Relaxed structures: PbCl2

A uniaxial stress strained PbCl2 along [110]. Positive strain is tensile. The atoms and the rest of the lattice relaxed, so that the only stress is the imposed one.

PbCl2 (Fm-3m), -3% uniaxial strain along [110], relaxed in PBEsol:
{"group": "Immm", "cell": {"a": 4.75, "b": 4.992, "c": 6.961}, "sites": [["Cl", "4j", 0, 0.5, 0.2446], ["Pb", "2a", 0, 0, 0]]}

PbCl2 (Fm-3m), -1.5% uniaxial strain along [110], relaxed in PBEsol:
{"group": "Immm", "cell": {"a": 4.823, "b": 4.945, "c": 6.94}, "sites": [["Cl", "4j", 0, 0.5, 0.2474], ["Pb", "2a", 0, 0, 0]]}

PbCl2 (Fm-3m), +1.5% uniaxial strain along [110], relaxed in PBEsol:
{"group": "Immm", "cell": {"a": 4.848, "b": 4.97, "c": 6.914}, "sites": [["Cl", "4j", 0, 0.5, 0.2475], ["Pb", "2a", 0, 0, 0]]}

PbCl2 (Fm-3m), +3% uniaxial strain along [110], relaxed in PBEsol:
{"group": "Immm", "cell": {"a": 4.801, "b": 5.044, "c": 6.906}, "sites": [["Cl", "4j", 0, 0.5, 0.2452], ["Pb", "2a", 0, 0, 0]]}

PbCl2 (Fm-3m), +3% uniaxial strain along [110], other dimensions held, relaxed in PBEsol:
{"group": "Immm", "cell": {"a": 4.897, "b": 5.044, "c": 6.925}, "sites": [["Cl", "4j", 0, 0.5, 0.2474], ["Pb", "2a", 0, 0, 0]]}
